Y4Au6SiGe (Fmm2)

This crystal was modelled from Y2Au3Ge (Pmm2) by replacing 50% of the Ge by Si in an ordered pattern.

Method
The geometry is from r2SCAN (VASP, 500 eV cutoff) under symmetry constraints. Single-point runs followed with SOGGA (VASP). Values from PBEsol (GPAW) and the machine-learned potential PET-OMat-S follow a separate relaxation.

Computing times, on virtual CPUs of a shared Intel Xeon server
Method | k-points | One run
r2SCAN (VASP) | 6×6×6 | not given
r2SCAN (GPAW) | 6×6×6 | 14 min on 8 CPUs
PBEsol (GPAW) | 6×6×6 | 5.7 min on 8 CPUs
SOGGA (VASP) | 6×6×6 | not given
PET-OMat-S | n/a | under 1 s on 1 CPU
One run is the wall time to compute the 12-atom cell from scratch, at fixed geometry with those k-points, plus any analysis of its bands, orbitals and charges, which differs between methods.

A machine-learned potential finds that this structure, once disturbed, distorts and gains at least 14 meV per atom. SOGGA is a GGA for solids, which keeps the gradient expansion to second order. The density of states is a broadened average over interpolated bands, and can be 20% or more from the value at the Fermi level itself.

Structure
data_Y4Au6SiGe
_symmetry_space_group_name_H-M 'Fmm2'
_symmetry_Int_Tables_number 42
_cell_length_a 7.115
_cell_length_b 8.872
_cell_length_c 16.018
_cell_angle_alpha 90
_cell_angle_beta 90
_cell_angle_gamma 90
loop_
_atom_site_label
_atom_site_fract_x
_atom_site_fract_y
_atom_site_fract_z
Si1 0 0 0.5886
Ge1 0 0 0.0899
Y1 0.25 0.25 0.002
Y2 0.2505 0 0.2549
Au1 0 0.2465 0.333
Au2 0 0.2576 0.1627
Au3 0 0 0.9284
Au4 0 0 0.4339

Stability
At 0 K, PET-OMat-S finds it unstable, with imaginary vibration at the zone centre (down to 63i cm⁻¹).

Properties
Formation energy (eV/atom): r2SCAN gives −0.888, PBEsol gives −0.851, PET-OMat-S gives −0.824
Volume per atom (Å³): r2SCAN gives 21.07, PBEsol gives 20.43, PET-OMat-S gives 21.21
Density of states within 0.4 eV of E_F (states/eV per atom): r2SCAN gives 0.43, PBEsol gives 0.48, SOGGA gives 0.48

It has no band gap in r2SCAN.